Relaxed structures from a DFT study of interstitial Si in InAs (F-43m)

They can include metastable forms and reference structures, such as a clean host or a free molecule. Learned potentials proposed many of the starting structures, and made any amorphous part.

A periodic cell (As27In27Si, charge +3, net moment 1 μB), relaxed in HSE06:
55
Lattice="9.1235 0 -9.1235 0 9.1235 -9.1235 9.1235 9.1235 0" pbc="T T T"
In 12.14 12.146 -18.161
In 15.211 15.223 -18.166
Si 9.118 9.101 -18.101
As 10.52 10.524 -16.755
As 16.826 16.829 -16.742
As 13.664 13.699 -16.641
In 9.165 6.113 -15.153
In 6.117 9.18 -15.161
In 12.13 9.088 -15.144
In 9.076 12.126 -15.147
In 15.183 12.183 -15.137
In 12.154 15.217 -15.119
As 16.708 13.715 -13.66
As 13.711 16.734 -13.657
As 10.644 7.596 -13.601
As 7.608 10.633 -13.593
As 13.648 10.664 -13.645
As 10.644 13.655 -13.643
In 9.191 3.199 -12.115
In 6.091 6.106 -12.115
In 12.166 6.083 -12.109
In 9.124 9.111 -12.091
In 15.056 9.081 -12.091
In 3.205 9.206 -12.099
In 6.094 12.161 -12.105
In 12.135 12.15 -12.091
In 9.07 15.056 -12.08
As 7.605 7.593 -10.593
As 10.633 10.63 -10.588
As 13.686 13.684 -10.629
As 10.685 4.592 -10.535
As 13.647 7.565 -10.541
As 4.606 10.688 -10.519
As 7.563 13.646 -10.527
As 16.82 10.54 -10.423
As 10.561 16.8 -10.408
In 9.118 6.105 -9.075
In 6.118 9.104 -9.077
In 12.136 9.128 -9.076
In 9.135 12.136 -9.075
In 6.031 3.099 -9.004
In 3.115 6.018 -8.996
As 7.633 4.559 -7.558
As 10.667 7.574 -7.564
As 13.689 10.622 -7.579
As 7.552 10.69 -7.57
As 10.619 13.681 -7.566
As 4.57 7.636 -7.547
In 9.102 9.129 -6.219
In 3.152 3.13 -6.143
In 6.007 5.987 -6.107
As 7.545 7.548 -4.555
As 10.698 10.697 -4.597
As 4.566 4.552 -4.476
In 9.152 9.144 -3.087

A periodic cell (As27In27Si, charge +4), relaxed in DD-RSH-CAM:
55
Lattice="9.1235 0 -9.1235 0 9.1235 -9.1235 9.1235 9.1235 0" pbc="T T T"
Si 9.113 9.07 -18.076
In 12.124 12.137 -18.135
In 15.21 15.224 -18.147
As 10.512 10.499 -16.752
As 16.826 16.82 -16.722
As 13.652 13.703 -16.636
In 6.123 9.176 -15.154
In 9.168 6.114 -15.142
In 12.118 9.087 -15.129
In 9.088 12.103 -15.136
In 15.167 12.184 -15.131
In 12.14 15.214 -15.112
As 16.699 13.717 -13.666
As 13.692 16.745 -13.662
As 10.644 7.591 -13.593
As 7.608 10.626 -13.588
As 13.654 10.65 -13.639
As 10.628 13.663 -13.634
In 9.201 3.247 -12.121
In 6.091 6.127 -12.132
In 12.158 6.078 -12.105
In 9.124 9.106 -12.091
In 15.026 9.058 -12.071
In 3.238 9.249 -12.113
In 6.097 12.144 -12.096
In 12.119 12.132 -12.107
In 9.044 15.029 -12.063
As 13.684 13.683 -10.676
As 7.604 7.593 -10.599
As 10.629 10.626 -10.593
As 10.692 4.593 -10.513
As 13.634 7.544 -10.522
As 4.602 10.701 -10.49
As 7.542 13.637 -10.508
As 16.855 10.469 -10.432
As 10.522 16.814 -10.409
In 9.123 6.121 -9.08
In 6.121 9.097 -9.085
In 12.126 9.126 -9.08
In 9.135 12.128 -9.082
In 6.04 3.138 -9.04
In 3.154 6.009 -9.003
As 7.668 4.542 -7.567
As 10.663 7.581 -7.552
As 13.724 10.607 -7.614
As 7.528 10.707 -7.577
As 10.611 13.692 -7.579
As 4.566 7.652 -7.542
In 3.199 3.162 -6.187
In 9.096 9.158 -6.249
In 6.013 5.98 -6.143
As 10.685 10.724 -4.591
As 4.584 4.56 -4.466
As 7.56 7.578 -4.52
In 9.186 9.145 -3.103

A periodic cell (As27In27Si, charge +2), relaxed in DD-RSH-CAM:
55
Lattice="9.1235 0 -9.1235 0 9.1235 -9.1235 9.1235 9.1235 0" pbc="T T T"
As 13.71 13.657 -16.76
As 10.662 10.638 -16.727
As 16.726 16.7 -16.728
In 9.142 6.095 -15.193
In 12.146 9.114 -15.189
As 10.647 7.595 -13.675
As 7.6 10.637 -13.669
As 13.713 10.611 -13.712
As 16.758 13.655 -13.714
As 13.65 16.671 -13.657
As 10.684 13.704 -13.645
In 6.235 6.085 -12.166
In 12.164 6.085 -12.16
In 9.135 9.119 -12.175
In 12.17 12.017 -12.166
Si 12.172 15.247 -12.154
In 9.137 3.053 -12.15
In 15.194 9.11 -12.147
As 16.725 10.638 -10.667
As 13.647 13.707 -10.693
As 10.674 16.674 -10.68
As 10.647 4.565 -10.648
As 7.63 7.634 -10.615
As 13.677 7.594 -10.648
As 10.621 10.616 -10.618
As 4.591 10.669 -10.615
As 7.575 13.654 -10.62
In 9.076 0.031 -9.081
In 6.109 3 -9.1
In 12.151 3.052 -9.134
In 9.135 6.072 -9.131
In 15.196 6.094 -9.139
In 6.095 9.138 -9.109
In 12.18 9.116 -9.132
In 9.126 12.167 -9.118
In 3.053 6.085 -8.977
As 7.6 4.58 -7.604
As 4.59 7.635 -7.571
As 10.617 7.631 -7.63
As 13.666 10.64 -7.604
As 7.605 10.656 -7.601
As 10.623 13.66 -7.577
In 12.161 6.077 -6.228
In 6.123 0.026 -6.129
In 9.099 3.004 -6.107
In 3.058 3.057 -6.07
In 6.072 6.069 -6.069
In 9.117 9.135 -6.089
In 6.084 12.167 -6.085
As 4.555 4.567 -4.553
As 7.575 7.631 -4.589
As 10.616 10.672 -4.592
In 6.073 3.052 -3.054
In 3.044 0.148 -3.043
In 8.979 6.079 -3.046

A periodic cell (As27In27Si, charge +1, net moment 1 μB), relaxed in DD-RSH-CAM:
55
Lattice="9.1235 0 -9.1235 0 9.1235 -9.1235 9.1235 9.1235 0" pbc="T T T"
As 13.697 13.657 -16.757
As 10.639 10.629 -16.732
As 16.724 16.69 -16.731
In 9.138 6.085 -15.192
In 12.15 9.12 -15.209
In 9.148 12.151 -15.176
In 15.203 12.167 -15.207
As 10.647 7.602 -13.681
As 7.595 10.63 -13.686
As 13.707 10.611 -13.71
As 16.749 13.662 -13.701
As 13.66 16.703 -13.665
As 10.716 13.745 -13.62
In 6.211 6.099 -12.163
In 12.164 6.086 -12.161
In 9.118 9.12 -12.176
In 12.172 12.037 -12.161
In 9.131 3.045 -12.149
Si 12.192 15.309 -12.14
As 16.728 10.631 -10.657
As 13.637 13.733 -10.693
As 10.671 16.705 -10.671
As 10.645 4.564 -10.645
As 7.631 7.621 -10.611
As 13.682 7.603 -10.647
As 10.622 10.613 -10.626
As 4.589 10.667 -10.615
As 7.578 13.659 -10.634
In 9.067 0.016 -9.084
In 12.143 3.034 -9.127
In 9.109 6.047 -9.111
In 6.093 9.128 -9.111
In 12.171 9.116 -9.122
In 15.2 12.128 -9.133
In 9.127 12.168 -9.127
In 3.047 6.1 -8.996
As 7.601 4.526 -7.6
As 4.595 7.622 -7.571
As 10.61 7.616 -7.633
As 13.675 10.633 -7.601
As 7.607 10.656 -7.603
As 10.632 13.664 -7.58
In 12.165 6.091 -6.21
In 6.127 0.017 -6.137
In 3.057 3.044 -6.074
In 6.091 6.047 -6.091
In 9.117 9.125 -6.09
As 4.558 4.564 -4.556
As 7.575 7.617 -4.596
As 10.617 10.667 -4.587
In 6.077 3.036 -3.059
In 3.048 0.138 -3.04
In 9.002 6.093 -3.043
In 6.083 9.114 -3.037
In 6.068 6.08 -0.017

A periodic cell (As27In27Si), relaxed in DD-RSH-CAM:
55
Lattice="9.1235 0 -9.1235 0 9.1235 -9.1235 9.1235 9.1235 0" pbc="T T T"
In 9.164 9.062 -17.994
As 16.509 16.529 -16.905
As 13.551 13.553 -16.805
As 11.277 11.286 -16.049
Si 9.628 9.608 -15.495
In 15.171 12.184 -15.252
As 10.546 7.697 -13.923
As 7.663 10.602 -13.915
As 16.712 13.659 -13.71
As 13.669 16.701 -13.719
As 13.858 10.668 -13.528
As 10.698 13.859 -13.51
In 9.124 9.17 -12.213
In 12.182 12.162 -12.158
In 15.209 15.202 -12.2
In 9.119 15.335 -12.015
As 10.657 4.641 -10.757
As 4.585 10.658 -10.761
As 7.606 7.633 -10.716
As 13.66 7.583 -10.74
As 10.638 10.646 -10.669
As 7.546 13.644 -10.748
As 13.724 13.685 -10.636
As 10.688 16.846 -10.552
As 16.912 10.642 -10.514
In 9.157 6.144 -9.198
In 12.182 9.104 -9.184
In 6.116 9.184 -9.205
In 9.088 12.189 -9.19
In 6.125 3.01 -9.136
In 12.166 15.2 -9.143
As 7.613 4.64 -7.684
As 4.657 7.592 -7.699
As 13.681 10.633 -7.652
As 10.621 13.681 -7.657
As 10.662 7.615 -7.629
As 7.603 10.666 -7.632
In 15.164 9.009 -6.205
In 8.992 15.169 -6.214
In 6.142 6.132 -6.098
In 12.175 6.052 -6.135
In 9.135 9.147 -6.117
In 12.164 12.175 -6.149
In 3.402 9.088 -5.997
In 9.101 3.413 -5.942
As 4.563 4.594 -4.663
As 10.654 10.664 -4.605
As 7.648 7.638 -4.548
In 6.074 3.003 -3.224
In 3.006 6.148 -3.229
In 0.015 3.051 -3.064
In 12.166 9.124 -3.099
In 6.243 9.135 -2.897
In 2.922 2.939 -0.201
In 5.888 5.889 -0.118

A periodic cell (As27In27Si, charge -2), relaxed in DD-RSH-CAM:
55
Lattice="9.1235 0 -9.1235 0 9.1235 -9.1235 9.1235 9.1235 0" pbc="T T T"
In 15.352 15.381 -18.155
Si 11.191 10.383 -16.918
As 16.861 16.906 -16.653
As 13.82 13.884 -16.624
As 9.935 10.381 -14.954
As 13.838 10.501 -13.865
As 10.818 7.589 -13.697
As 16.793 13.732 -13.696
As 10.634 13.932 -13.719
As 13.772 16.844 -13.639
As 7.417 10.827 -13.403
In 11.576 11.568 -13.048
In 9.098 9.085 -12.27
In 15.083 15.067 -12.155
In 9.146 3.068 -12.141
In 3.046 9.143 -12.111
In 5.818 12.101 -11.864
As 13.397 13.36 -11.073
As 7.539 7.563 -10.767
As 10.609 10.628 -10.75
As 10.673 4.612 -10.622
As 13.741 7.613 -10.638
As 16.778 10.643 -10.621
As 7.535 13.727 -10.618
As 10.649 16.695 -10.647
As 4.332 10.634 -10.348
In 15.047 12.214 -9.351
In 12.21 14.993 -9.369
In 9.12 6.18 -9.186
In 6.087 9.064 -9.162
In 12.193 9.198 -9.205
In 9.131 12.179 -9.203
In 0.199 9.246 -9.092
In 12.122 3.322 -8.855
As 7.53 4.569 -7.833
As 4.755 7.222 -7.821
As 10.66 7.688 -7.664
As 7.622 10.637 -7.675
As 10.653 13.683 -7.66
As 13.712 10.683 -7.636
In 3.416 8.814 -6.312
In 3.053 3.07 -6.106
In 6.18 5.961 -6.075
In 0.101 6.147 -6.078
In 12.22 6.294 -6.059
In 9.139 9.166 -6.096
In 6.177 12.193 -6.106
In 6.179 0.176 -6.014
In 8.777 3.471 -5.896
As 7.613 7.604 -4.599
As 10.668 10.666 -4.553
As 4.61 4.51 -4.531
In 3.105 6.054 -3.043
In 9.086 6.132 -2.99
In 6.139 9.14 -3.029

A periodic cell (As27In27Si, charge -1, net moment 1 μB), relaxed in DD-RSH-CAM:
55
Lattice="9.1235 0 -9.1235 0 9.1235 -9.1235 9.1235 9.1235 0" pbc="T T T"
In 9.235 9.208 -18.207
In 15.315 15.329 -18.195
In 12.226 12.314 -18.082
Si 10.898 10.546 -16.819
As 13.811 13.822 -16.657
As 16.816 16.834 -16.672
In 6.165 9.243 -15.163
As 9.961 10.29 -14.672
As 13.81 10.535 -13.84
As 10.759 7.619 -13.666
As 16.789 13.726 -13.681
As 10.681 13.935 -13.715
As 13.768 16.827 -13.648
As 7.553 10.744 -13.529
In 11.681 11.677 -12.81
In 15.06 15.046 -12.181
In 9.15 3.058 -12.146
In 9.026 8.996 -12.095
As 13.39 13.375 -11.023
As 7.476 7.476 -10.681
As 10.573 10.589 -10.679
As 16.761 10.63 -10.651
As 10.697 4.562 -10.62
As 13.732 7.616 -10.645
As 7.605 13.748 -10.634
As 10.667 16.75 -10.644
As 4.477 10.694 -10.528
In 15.043 12.16 -9.355
In 12.184 15.024 -9.355
In 9.141 6.115 -9.18
In 6.08 9.109 -9.164
In 12.187 9.161 -9.171
In 9.134 12.192 -9.159
As 7.475 4.577 -7.832
As 4.666 7.344 -7.818
As 10.652 7.64 -7.654
As 7.619 10.642 -7.659
As 13.71 10.661 -7.632
As 10.658 13.708 -7.643
In 3.316 8.936 -6.304
In 9.052 3.499 -6.145
In 6.128 6.034 -6.103
In 0.083 6.145 -6.062
In 12.261 6.264 -6.088
In 9.147 9.157 -6.109
In 6.181 12.195 -6.09
In 12.18 12.188 -6.123
As 4.584 4.555 -4.572
As 7.612 7.61 -4.618
As 10.666 10.671 -4.575
In 6.125 9.13 -3.053
In 3.056 0.042 -3.021
In 3.086 6.066 -3.031
In 9.116 6.176 -3.014
In 5.978 3.075 -2.905

A periodic cell (As27In27Si, charge +3, net moment 1 μB), relaxed in DD-RSH-CAM:
55
Lattice="9.1235 0 -9.1235 0 9.1235 -9.1235 9.1235 9.1235 0" pbc="T T T"
In 12.14 12.146 -18.161
In 15.211 15.223 -18.166
Si 9.118 9.101 -18.101
As 10.52 10.524 -16.755
As 16.826 16.829 -16.742
As 13.664 13.699 -16.641
In 9.165 6.113 -15.153
In 6.117 9.18 -15.161
In 12.13 9.088 -15.144
In 9.076 12.126 -15.147
In 15.183 12.183 -15.137
In 12.154 15.217 -15.119
As 16.708 13.715 -13.66
As 13.711 16.734 -13.657
As 10.644 7.596 -13.601
As 7.608 10.633 -13.593
As 13.648 10.664 -13.645
As 10.644 13.655 -13.643
In 9.191 3.199 -12.115
In 6.091 6.106 -12.115
In 12.166 6.083 -12.109
In 9.124 9.111 -12.091
In 15.056 9.081 -12.091
In 3.205 9.206 -12.099
In 6.094 12.161 -12.105
In 12.135 12.15 -12.091
In 9.07 15.056 -12.08
As 7.605 7.593 -10.593
As 10.633 10.63 -10.588
As 13.686 13.684 -10.629
As 10.685 4.592 -10.535
As 13.647 7.565 -10.541
As 4.606 10.688 -10.519
As 7.563 13.646 -10.527
As 16.82 10.54 -10.423
As 10.561 16.8 -10.408
In 9.118 6.105 -9.075
In 6.118 9.104 -9.077
In 12.136 9.128 -9.076
In 9.135 12.136 -9.075
In 6.031 3.099 -9.004
In 3.115 6.018 -8.996
As 7.633 4.559 -7.558
As 10.667 7.574 -7.564
As 13.689 10.622 -7.579
As 7.552 10.69 -7.57
As 10.619 13.681 -7.566
As 4.57 7.636 -7.547
In 9.102 9.129 -6.219
In 3.152 3.13 -6.143
In 6.007 5.987 -6.107
As 7.545 7.548 -4.555
As 10.698 10.697 -4.597
As 4.566 4.552 -4.476
In 9.152 9.144 -3.087
